Relaxed structures: ScZr3N4

In ScZr3N4, a fraction x of the Zr atoms was replaced by Hf. Every composition used one cell of 16 atoms with 6 of these sites, and the atoms and the lattice relaxed.

ScZr3N4 (Pm-3m), relaxed in r2SCAN (VASP):
{"group": "Pm-3m", "cell": {"a": 4.567}, "sites": [["N", "1b", 0.5, 0.5, 0.5], ["N", "3d", 0, 0, 0.5], ["Sc", "1a", 0, 0, 0], ["Zr", "3c", 0, 0.5, 0.5]]}

ScZr3N4 (Pm-3m), relaxed in N12 (VASP):
{"group": "Pm-3m", "cell": {"a": 4.516}, "sites": [["N", "1b", 0.5, 0.5, 0.5], ["N", "3d", 0, 0, 0.5], ["Sc", "1a", 0, 0, 0], ["Zr", "3c", 0, 0.5, 0.5]]}

Sc2HfZr5N8 (I4/mmm), relaxed in PBEsol (Quantum ESPRESSO):
{"group": "I4/mmm", "cell": {"a": 6.396, "c": 9.047}, "sites": [["Hf", "2b", 0, 0, 0.5], ["N", "4d", 0, 0.5, 0.25], ["N", "4e", 0, 0, 0.2534], ["N", "8h", 0.2472, 0.2472, 0.5], ["Sc", "4c", 0, 0.5, 0], ["Zr", "2a", 0, 0, 0], ["Zr", "8f", 0.25, 0.25, 0.25]]}

Sc2HfZr5N8 (I4/mmm), relaxed in N12 (VASP):
{"group": "I4/mmm", "cell": {"a": 6.373, "c": 9.014}, "sites": [["Hf", "2b", 0, 0, 0.5], ["N", "4d", 0, 0.5, 0.25], ["N", "4e", 0, 0, 0.2544], ["N", "8h", 0.2464, 0.2464, 0.5], ["Sc", "4c", 0, 0.5, 0], ["Zr", "2a", 0, 0, 0], ["Zr", "8f", 0.25, 0.25, 0.25]]}

Sc2Hf3Zr3N8 (Fmmm), relaxed in PBEsol (Quantum ESPRESSO):
{"group": "Fmmm", "cell": {"a": 9.014, "b": 9.016, "c": 9.017}, "sites": [["Hf", "4b", 0, 0, 0.5], ["Hf", "8c", 0, 0.25, 0.25], ["N", "8f", 0.25, 0.25, 0.25], ["N", "8g", 0.2471, 0, 0.5], ["N", "8h", 0, 0.2467, 0.5], ["N", "8i", 0, 0, 0.2527], ["Sc", "8d", 0.25, 0, 0.25], ["Zr", "4a", 0, 0, 0], ["Zr", "8e", 0.25, 0.25, 0]]}

Sc2Hf3Zr3N8 (Fmmm), relaxed in N12 (VASP):
{"group": "Fmmm", "cell": {"a": 8.975, "b": 8.975, "c": 8.976}, "sites": [["Hf", "4b", 0, 0, 0.5], ["Hf", "8c", 0, 0.25, 0.25], ["N", "8f", 0.25, 0.25, 0.25], ["N", "8g", 0.2463, 0, 0.5], ["N", "8h", 0, 0.2459, 0.5], ["N", "8i", 0, 0, 0.2535], ["Sc", "8d", 0.25, 0, 0.25], ["Zr", "4a", 0, 0, 0], ["Zr", "8e", 0.25, 0.25, 0]]}

Sc2Hf5ZrN8 (I4/mmm), relaxed in PBEsol (Quantum ESPRESSO):
{"group": "I4/mmm", "cell": {"a": 6.354, "c": 8.985}, "sites": [["Hf", "2a", 0, 0, 0], ["Hf", "8f", 0.25, 0.25, 0.25], ["N", "4d", 0, 0.5, 0.25], ["N", "4e", 0, 0, 0.2468], ["N", "8h", 0.2472, 0.2472, 0], ["Sc", "4c", 0, 0.5, 0], ["Zr", "2b", 0, 0, 0.5]]}

Sc2Hf5ZrN8 (I4/mmm), relaxed in N12 (VASP):
{"group": "I4/mmm", "cell": {"a": 6.32, "c": 8.936}, "sites": [["Hf", "2a", 0, 0, 0], ["Hf", "8f", 0.25, 0.25, 0.25], ["N", "4d", 0, 0.5, 0.25], ["N", "4e", 0, 0, 0.2461], ["N", "8h", 0.2465, 0.2465, 0], ["Sc", "4c", 0, 0.5, 0], ["Zr", "2b", 0, 0, 0.5]]}

ScHf3N4 (Pm-3m), relaxed in r2SCAN (VASP):
{"group": "Pm-3m", "cell": {"a": 4.505}, "sites": [["Hf", "3c", 0, 0.5, 0.5], ["N", "1b", 0.5, 0.5, 0.5], ["N", "3d", 0, 0, 0.5], ["Sc", "1a", 0, 0, 0]]}

ScHf3N4 (Pm-3m), relaxed in N12 (VASP):
{"group": "Pm-3m", "cell": {"a": 4.458}, "sites": [["Hf", "3c", 0, 0.5, 0.5], ["N", "1b", 0.5, 0.5, 0.5], ["N", "3d", 0, 0, 0.5], ["Sc", "1a", 0, 0, 0]]}
